Relaxed structures: HgBa2Ca2Cu3O8

Biaxial strain was applied to HgBa2Ca2Cu3O8 in the (001) plane. Positive strain is tensile. Indices refer to the conventional cell of the ordered crystal (P4/mmm). The atoms and the rest of the lattice relaxed, so that the only stress is the imposed one.

HgBa2Ca2Cu3O8 (P4/mmm), -0.5% biaxial strain in the (001) plane, relaxed in PBE (VASP):
{"group": "P4/mmm", "cell": {"a": 3.883, "c": 16.321}, "sites": [["Ba", "2h", 0.5, 0.5, 0.1849], ["Ca", "2h", 0.5, 0.5, 0.4013], ["Cu", "1b", 0, 0, 0.5], ["Cu", "2g", 0, 0, 0.3093], ["Hg", "1a", 0, 0, 0], ["O", "2e", 0, 0.5, 0.5], ["O", "2g", 0, 0, 0.1232], ["O", "4i", 0, 0.5, 0.3048]]}

HgBa2Ca2Cu3O8 (P4/mmm), +0.5% biaxial strain in the (001) plane, relaxed in PBE (VASP):
{"group": "P4/mmm", "cell": {"a": 3.922, "c": 16.242}, "sites": [["Ba", "2h", 0.5, 0.5, 0.1848], ["Ca", "2h", 0.5, 0.5, 0.4011], ["Cu", "1b", 0, 0, 0.5], ["Cu", "2g", 0, 0, 0.3088], ["Hg", "1a", 0, 0, 0], ["O", "2e", 0, 0.5, 0.5], ["O", "2g", 0, 0, 0.1238], ["O", "4i", 0, 0.5, 0.3045]]}

HgBa2Ca2Cu3O8 (P4/mmm), +1% biaxial strain in the (001) plane, relaxed in PBE (VASP):
{"group": "P4/mmm", "cell": {"a": 3.941, "c": 16.205}, "sites": [["Ba", "2h", 0.5, 0.5, 0.1847], ["Ca", "2h", 0.5, 0.5, 0.401], ["Cu", "1b", 0, 0, 0.5], ["Cu", "2g", 0, 0, 0.3086], ["Hg", "1a", 0, 0, 0], ["O", "2e", 0, 0.5, 0.5], ["O", "2g", 0, 0, 0.1241], ["O", "4i", 0, 0.5, 0.3043]]}

HgBa2Ca2Cu3O8 (P4/mmm), +1% biaxial strain in the (001) plane, other dimensions held, relaxed in PBE (VASP):
{"group": "P4/mmm", "cell": {"a": 3.941, "c": 16.281}, "sites": [["Ba", "2h", 0.5, 0.5, 0.1852], ["Ca", "2h", 0.5, 0.5, 0.4012], ["Cu", "1b", 0, 0, 0.5], ["Cu", "2g", 0, 0, 0.3089], ["Hg", "1a", 0, 0, 0], ["O", "2e", 0, 0.5, 0.5], ["O", "2g", 0, 0, 0.1237], ["O", "4i", 0, 0.5, 0.3046]]}
